Computed properties of K2TeI6 (I4/m)

This crystal was derived from Rb2TeAt6 (I4/m; itself a constructed crystal) by replacing Rb by K, then replacing At by I.

Method
VASP relaxed the cell in HSE06, with PBE PAW potentials (K_sv, Te_GW, I_GW), a 450 eV cutoff, Gaussian smearing of 0.02 eV, 25% exact exchange screened at 0.2 1/Å, and energies, forces and stresses corrected to twice the k-points along each axis by r2SCAN's change. That geometry also served for mBJ+SOC (VASP). A copy was also relaxed with r2SCAN (VASP).

Computing times, on virtual CPUs of a shared Intel Xeon server
Method | k-points | One run
HSE06 (VASP) | 2×2×2 | 7.5 min on 2 CPUs
r2SCAN (VASP) | 5×5×5 | 5.7 min on 2 CPUs
mBJ+SOC (VASP) | 5×5×5 | 59 min on 6 CPUs
mTASK (VASP) | 5×5×5 | 66 min on 1 CPU
DD-RSH-CAM (VASP) | 3×3×3 | 4.6 min on 16 CPUs
One run is the wall time to compute the 9-atom cell from scratch, at fixed geometry with those k-points, plus any analysis of its bands, orbitals and charges, which differs between methods. One run of DD-RSH-CAM (VASP) leaves out the run for its permittivity. Semilocal runs correct the energies, forces and stresses of HSE06 (VASP) for a coarse k-mesh, and a single run's time leaves them out.

The formation energy's elemental references include the I2 molecule. The HSE06 k-mesh is coarse, which can put its gap about 0.05 eV off.

Structure
The crystal is tetragonal (I4/m). Its primitive cell in POSCAR format:
K2TeI6
1.0
-4.0446 4.0446 6.0715
4.0446 -4.0446 6.0715
4.0446 4.0446 -6.0715
K Te I
2 1 6
Direct
0.75 0.25 0.5
0.25 0.75 0.5
0 0 0
0.2415 0.2415 0
0.7585 0.7585 0
0.3087 0.1902 0.4989
0.6913 0.8098 0.5011
0.1902 0.6913 0.8815
0.8098 0.3087 0.1185

Stability
At 0 K, PBEsol in the program VASP finds a vibration that is very soft or unstable.

Properties
Property | HSE06 | r2SCAN | mBJ+SOC
Band gap (eV) | 2.28 | 1.78 | 1.88
Formation energy (eV/atom) | −0.881 | −1.011 | n/a
Volume per atom (Å³) | 44.14 | 43.38 | n/a
Harmonic-mean electron mass (m_e) | 0.538 | 0.574 | n/a

In HSE06 the gap is indirect; the conduction edge is mainly Te p and I p.

Experiment
A sample of this composition has been made, with a cell that fits P21/c (Zubaka et al., 2003).